Zr2TiTe6 (P-3m1)

This crystal was built from Hf2TiTe6 (P-3m1; itself made from HfTe2 by substitution) by replacing Hf by Zr.

The geometry is from r2SCAN+D3(BJ) (our DFT code, 500 eV cutoff) under symmetry constraints. Values from the hybrid HSE06+D3(BJ) (our DFT code), rVV10 (our DFT code) and BEEF-vdW (VASP) follow a separate relaxation.

Computing times, on virtual CPUs of a shared Intel Xeon server
Method | k-points | One run
r2SCAN+D3(BJ) (our DFT code) | 9×9×2 | 1.8 min on 1 CPU
rVV10 (our DFT code) | 9×9×2 | 82 s on 1 CPU
BEEF-vdW (VASP) | 9×9×2 | not given
r2SCAN+rVV10+SOC (our DFT code) | 9×9×2 | 2.1 min on 2 CPUs
HSE06+D3(BJ) (our DFT code) | 9×9×2 | 91 s on 8 CPUs
One run is the wall time to compute the 9-atom cell from scratch, at fixed geometry with those k-points, plus any analysis of its bands, orbitals and charges, which differs between methods.

HSE06+D3(BJ) (our DFT code): In tests on layered crystals, this functional made a layer's own lattice about 1% too small, and put the layers about 3% too close. HSE06+D3(BJ) tends to make a metal's bands too wide and its moments too large, so a GGA is often nearer to measurement. BEEF-vdW is a GGA with nonlocal correlation for dispersion forces, fitted with surface chemistry in mind. The density of states is a broadened average over interpolated bands, and can be 20% or more from the value at the Fermi level itself.

The crystal is trigonal (P-3m1). Its primitive cell in extended XYZ format, in Å:
9
Lattice="-1.959 3.3931 0 -1.959 -3.3931 0 0 0 19.899" pbc="T T T"
Ti 0 0 0
Te -1.959 -1.131 15.121
Te -1.959 1.131 18.266
Te -1.959 -1.131 1.633
Te -1.959 1.131 4.778
Te -1.959 -1.131 8.373
Te -1.959 1.131 11.526
Zr 0 0 13.323
Zr 0 0 6.576

Formation energy (eV/atom): r2SCAN+D3(BJ) gives −0.975, HSE06+D3(BJ) gives −0.974, rVV10 gives −0.771, BEEF-vdW gives −0.796
Volume per atom (Å³): r2SCAN+D3(BJ) gives 29.39, HSE06+D3(BJ) gives 26.56, rVV10 gives 30.16, BEEF-vdW gives 30.72
Bulk modulus (GPa): rVV10 gives 31
Density of states at E_F (states/eV per atom): r2SCAN+D3(BJ) gives 0.34, HSE06+D3(BJ) gives 0.26, rVV10 gives 0.43, BEEF-vdW gives 0.41
Shear modulus (GPa): rVV10 gives 19
Highest phonon at Γ (cm⁻¹): r2SCAN+D3(BJ) gives 253, HSE06+D3(BJ) gives 292, rVV10 gives 234, BEEF-vdW gives 235

It has no band gap in r2SCAN+D3(BJ), and the states at the Fermi level are mainly Ti d, Zr d and Te p. It has none in HSE06+D3(BJ) either.

At 0 K, r2SCAN+D3(BJ) finds no imaginary vibration at the zone centre.